Crystal record: ZrNbPd2Si2 (Pmn21)

ZrNbPd2Si2 was derived from HfNbPd2Si2 (Pmn21; itself made from HfPdSi by substitution) by replacing Hf by Zr.

Structure relaxed by r2SCAN in the program VASP. Relaxed separately: the machine-learned potential PET-OMat-S.

Computing times, on virtual CPUs of a shared Intel Xeon server
Method | k-points | One run
r2SCAN (VASP) | 9×5×5 | 5.9 min on 2 CPUs
LAK (VASP) | 9×5×5 | 6.5 min on 2 CPUs
PET-OMat-S | n/a | under 1 s on 1 CPU
One run is the wall time to compute the 12-atom cell from scratch, at fixed geometry with those k-points, plus any analysis of its bands, orbitals and charges, which differs between methods.

The density of states is a broadened average over interpolated bands, and can be 20% or more from the value at the Fermi level itself. A review of the runs doubts the density of states, as the average over energy may be far from the value at the Fermi level itself, and can even change the other way.

The crystal is orthorhombic, Pmn21 (No. 31), with a = 3.834 Å, b = 6.535 Å, c = 7.520 Å. Its sites are Si 2a (0, 0.504, 0.373), 2a (0, 0.023, 0.125); Nb 2a (0, 0.782, 0.826); Pd 2a (0, 0.892, 0.439), 2a (0, 0.401, 0.060); Zr 2a (0, 0.274, 0.677).

Formation energy (eV/atom): r2SCAN gives −0.875, PET-OMat-S gives −0.853
Volume per atom (Å³): r2SCAN gives 15.70, PET-OMat-S gives 15.91
Bulk modulus (GPa): PET-OMat-S gives 175
Density of states within 0.4 eV of E_F (states/eV per atom): r2SCAN gives 0.47

It has no band gap in r2SCAN, and the states at the Fermi level are mainly Nb d and Pd d.

At 0 K, PET-OMat-S finds no imaginary vibration in a supercell of 48 atoms.